Relaxed structures: BN

In BN at 4.5 GPa, every B atom was replaced by Sc, Ga or In. Each began in the structure of BN, and the atoms and the lattice relaxed at 4.5 GPa within its symmetry.

ScN (F-43m), at 4.5 GPa, relaxed in PBE (Quantum ESPRESSO):
{"group": "F-43m", "cell": {"a": 4.838}, "sites": [["N", "4d", 0.25, 0.25, 0.75], ["Sc", "4a", 0, 0, 0]]}

InN (F-43m), at 4.5 GPa, relaxed in PBE (Quantum ESPRESSO):
{"group": "F-43m", "cell": {"a": 4.984}, "sites": [["In", "4a", 0, 0, 0], ["N", "4d", 0.25, 0.25, 0.75]]}
